Relaxed structures: Ta2VCN2

Films of Ta2VCN2 with (010) faces were cut to different thicknesses. Each has the bulk's composition, and bare surfaces. Indices refer to the conventional cell of the ordered crystal (Amm2). On the hexagonal axes of the simpler crystal in which C and N aren't told apart, (010) is of the type {10-10}. The in-plane lattice was held at the bulk's, and all atoms relaxed.

The (010) surface of Ta2VCN2 (Amm2), 4.5 Å film, relaxed in LDA (VASP):
6
Lattice="2.8661 0 0 0 5.0476 0 0 0 16.3511" pbc="T T F"
N 0 3.503 6.554
Ta 1.433 4.885 6.857
C 0 0.747 8.176
V 0 2.666 8.176
Ta 1.433 4.885 9.494
N 0 3.503 9.797

The (010) surface of Ta2VCN2 (Amm2), 8.9 Å film, relaxed in LDA (VASP):
12
Lattice="2.8661 0 0 0 5.0476 0 0 0 20.8042" pbc="T T F"
N 0 3.425 6.59
Ta 1.433 4.816 6.798
C 0 0.67 8.099
V 0 2.605 8.219
Ta 1.433 0.076 9.644
N 0 3.551 9.882
N 0 1.027 10.922
Ta 1.433 2.6 11.16
V 0 0.081 12.585
C 0 3.194 12.705
Ta 1.433 2.292 14.006
N 0 0.901 14.214

The (010) surface of Ta2VCN2 (Amm2), 13.4 Å film, relaxed in LDA (VASP):
18
Lattice="2.8661 0 0 0 5.0476 0 0 0 25.2572" pbc="T T F"
N 0 3.414 6.577
Ta 1.433 4.796 6.799
C 0 0.643 8.104
V 0 2.579 8.203
Ta 1.433 0.045 9.643
N 0 3.515 9.863
N 0 0.983 10.945
Ta 1.433 2.564 11.141
V 0 0.086 12.629
C 0 3.217 12.629
Ta 1.433 2.564 14.116
N 0 0.983 14.313
N 0 3.515 15.394
Ta 1.433 0.045 15.614
V 0 2.579 17.054
C 0 0.643 17.153
Ta 1.433 4.796 18.458
N 0 3.414 18.681

The (010) surface of Ta2VCN2 (Amm2), 17.8 Å film, relaxed in LDA (VASP):
24
Lattice="2.8661 0 0 0 5.0476 0 0 0 29.7103" pbc="T T F"
N 0 3.399 6.575
Ta 1.433 4.782 6.793
C 0 0.631 8.099
V 0 2.567 8.203
Ta 1.433 0.033 9.638
N 0 3.504 9.862
N 0 0.972 10.939
Ta 1.433 2.553 11.141
V 0 0.072 12.622
C 0 3.202 12.629
Ta 1.433 2.554 14.115
N 0 0.97 14.298
N 0 3.494 15.412
Ta 1.433 0.03 15.596
C 0 0.679 17.082
V 0 2.596 17.088
Ta 1.433 0.029 18.569
N 0 3.496 18.771
N 0 0.98 19.849
Ta 1.433 2.556 20.072
V 0 0.043 21.507
C 0 3.155 21.611
Ta 1.433 2.259 22.918
N 0 0.875 23.136
